Relaxed structures: Mg3Zn2O5

One point defect at a time was put into Mg3Zn2O5: O vacancy (next to 3 Mg and 3 Zn); O vacancy (next to 2 Mg and 4 Zn); Zn vacancy. The perfect cell has 30 atoms. Its lattice was held, and the atoms relaxed.

A neutral O vacancy (next to 3 Mg and 3 Zn) in Mg3Zn2O5 (C2/m), 30-atom cell, relaxed in PBEsol (VASP):
29
Lattice="4.9707 -4.4967 0.0015 4.9707 4.4967 0.0015 -3.6131 0 6.3759" pbc="T T T"
Mg 4.975 -0.001 0.006
Mg 4.975 2.999 0.006
O 3.623 -1.528 0.62
O 8.594 0.029 0.622
O 3.578 1.499 0.655
Mg 7.336 -1.419 1.293
Mg 2.365 -0.08 1.292
Mg 7.253 1.499 1.305
O 0.921 -1.484 1.883
O 5.892 -0.015 1.885
Zn 4.71 -1.695 2.499
Zn -0.261 0.196 2.497
Zn 4.524 1.499 2.555
O 3.096 -2.998 3.236
O 3.136 -0.005 3.188
O 3.136 3.002 3.188
Zn 1.719 1.499 3.713
Zn 1.782 -1.485 3.834
Zn 6.753 -0.014 3.835
O 5.369 -1.472 4.549
O 0.398 -0.027 4.547
O 5.365 1.499 4.478
Mg -0.964 -1.504 5.058
Mg 4.007 0.005 5.06
Mg -0.944 1.499 5.109
O 2.71 -1.517 5.821
O -2.261 0.018 5.82
O 2.696 1.499 5.764
Mg 1.312 -2.998 6.296

A neutral O vacancy (next to 2 Mg and 4 Zn) in Mg3Zn2O5 (C2/m), 30-atom cell, relaxed in PBEsol (VASP):
{"group": "C2/m", "cell": {"a": 9.941, "b": 8.993, "c": 7.328, "beta": 119.52}, "sites": [["Mg", "2b", 0, 0.5, 0], ["Mg", "4g", 0, 0.1685, 0], ["Mg", "4i", 0.2038, 0.5, 0.8083], ["Mg", "8j", 0.1958, 0.1673, 0.7945], ["O", "4h", 0, 0.1655, 0.5], ["O", "4i", 0.1005, 0, 0.9021], ["O", "4i", 0.2016, 0.5, 0.2934], ["O", "8j", 0.1021, 0.3341, 0.9029], ["O", "8j", 0.2014, 0.1669, 0.2958], ["Zn", "4i", 0.1019, 0, 0.3974], ["Zn", "8j", 0.0961, 0.3446, 0.4066]]}
